Relaxed structures: SrCa3S4

In SrCa3S4, every Sr atom was replaced by Ba or Pb. Each began in the structure of SrCa3S4, and the atoms and the lattice relaxed within its symmetry.

SrCa3S4 (Cmmm), relaxed in HSE06 (VASP):
{"group": "Cmmm", "cell": {"a": 8.191, "b": 11.581, "c": 4.094}, "sites": [["Ca", "2b", 0, 0.5, 0], ["Ca", "4f", 0.25, 0.25, 0.5], ["S", "4h", 0.2412, 0.5, 0.5], ["S", "4i", 0, 0.2543, 0], ["Sr", "2a", 0, 0, 0]]}

SrCa3S4 (Cmmm), relaxed in PBEsol (Quantum ESPRESSO):
{"group": "Cmmm", "cell": {"a": 8.091, "b": 11.44, "c": 4.044}, "sites": [["Ca", "2b", 0, 0.5, 0], ["Ca", "4f", 0.25, 0.25, 0.5], ["S", "4h", 0.2408, 0.5, 0.5], ["S", "4i", 0, 0.2545, 0], ["Sr", "2a", 0, 0, 0]]}

SrCa3S4 (Cmmm), relaxed in BEEF-vdW (VASP):
{"group": "Cmmm", "cell": {"a": 8.258, "b": 11.676, "c": 4.127}, "sites": [["Ca", "2b", 0, 0.5, 0], ["Ca", "4f", 0.25, 0.25, 0.5], ["S", "4h", 0.2411, 0.5, 0.5], ["S", "4i", 0, 0.2543, 0], ["Sr", "2a", 0, 0, 0]]}

BaCa3S4 (Cmmm), relaxed in HSE06 (VASP):
{"group": "Cmmm", "cell": {"a": 8.353, "b": 11.79, "c": 4.161}, "sites": [["Ba", "2a", 0, 0, 0], ["Ca", "2b", 0, 0.5, 0], ["Ca", "4f", 0.25, 0.25, 0.5], ["S", "4h", 0.2317, 0.5, 0.5], ["S", "4i", 0, 0.2587, 0]]}

BaCa3S4 (Cmmm), relaxed in PBEsol (Quantum ESPRESSO):
{"group": "Cmmm", "cell": {"a": 8.263, "b": 11.66, "c": 4.114}, "sites": [["Ba", "2a", 0, 0, 0], ["Ca", "2b", 0, 0.5, 0], ["Ca", "4f", 0.25, 0.25, 0.5], ["S", "4h", 0.2303, 0.5, 0.5], ["S", "4i", 0, 0.2594, 0]]}

BaCa3S4 (Cmmm), relaxed in BEEF-vdW (VASP):
{"group": "Cmmm", "cell": {"a": 8.423, "b": 11.888, "c": 4.194}, "sites": [["Ba", "2a", 0, 0, 0], ["Ca", "2b", 0, 0.5, 0], ["Ca", "4f", 0.25, 0.25, 0.5], ["S", "4h", 0.2316, 0.5, 0.5], ["S", "4i", 0, 0.2588, 0]]}

PbCa3S4 (Cmmm), relaxed in PBEsol (Quantum ESPRESSO):
{"group": "Cmmm", "cell": {"a": 8.101, "b": 11.432, "c": 4.03}, "sites": [["Ca", "2b", 0, 0.5, 0], ["Ca", "4f", 0.25, 0.25, 0.5], ["Pb", "2a", 0, 0, 0], ["S", "4h", 0.239, 0.5, 0.5], ["S", "4i", 0, 0.2551, 0]]}

PbCa3S4 (Cmmm), relaxed in r2SCAN (VASP):
{"group": "Cmmm", "cell": {"a": 8.2, "b": 11.574, "c": 4.081}, "sites": [["Ca", "2b", 0, 0.5, 0], ["Ca", "4f", 0.25, 0.25, 0.5], ["Pb", "2a", 0, 0, 0], ["S", "4h", 0.2394, 0.5, 0.5], ["S", "4i", 0, 0.2549, 0]]}

PbCa3S4 (Cmmm), relaxed in BEEF-vdW (VASP):
{"group": "Cmmm", "cell": {"a": 8.271, "b": 11.678, "c": 4.119}, "sites": [["Ca", "2b", 0, 0.5, 0], ["Ca", "4f", 0.25, 0.25, 0.5], ["Pb", "2a", 0, 0, 0], ["S", "4h", 0.2384, 0.5, 0.5], ["S", "4i", 0, 0.2554, 0]]}

BaCa3S4 (Cmmm), held on the lattice of SrCa3S4, relaxed in HSE06 (VASP):
{"group": "Cmmm", "cell": {"a": 8.191, "b": 11.581, "c": 4.094}, "sites": [["Ba", "2a", 0, 0, 0], ["Ca", "2b", 0, 0.5, 0], ["Ca", "4f", 0.25, 0.25, 0.5], ["S", "4h", 0.2309, 0.5, 0.5], ["S", "4i", 0, 0.2591, 0]]}

BaCa3S4 (Cmmm), held on the lattice of SrCa3S4, relaxed in PBEsol (Quantum ESPRESSO):
{"group": "Cmmm", "cell": {"a": 8.091, "b": 11.44, "c": 4.044}, "sites": [["Ba", "2a", 0, 0, 0], ["Ca", "2b", 0, 0.5, 0], ["Ca", "4f", 0.25, 0.25, 0.5], ["S", "4h", 0.2294, 0.5, 0.5], ["S", "4i", 0, 0.2598, 0]]}

BaCa3S4 (Cmmm), held on the lattice of SrCa3S4, relaxed in r2SCAN (VASP):
{"group": "Cmmm", "cell": {"a": 8.197, "b": 11.589, "c": 4.097}, "sites": [["Ba", "2a", 0, 0, 0], ["Ca", "2b", 0, 0.5, 0], ["Ca", "4f", 0.25, 0.25, 0.5], ["S", "4h", 0.2303, 0.5, 0.5], ["S", "4i", 0, 0.2594, 0]]}

BaCa3S4 (Cmmm), held on the lattice of SrCa3S4, relaxed in BEEF-vdW (VASP):
{"group": "Cmmm", "cell": {"a": 8.258, "b": 11.676, "c": 4.127}, "sites": [["Ba", "2a", 0, 0, 0], ["Ca", "2b", 0, 0.5, 0], ["Ca", "4f", 0.25, 0.25, 0.5], ["S", "4h", 0.2309, 0.5, 0.5], ["S", "4i", 0, 0.2591, 0]]}
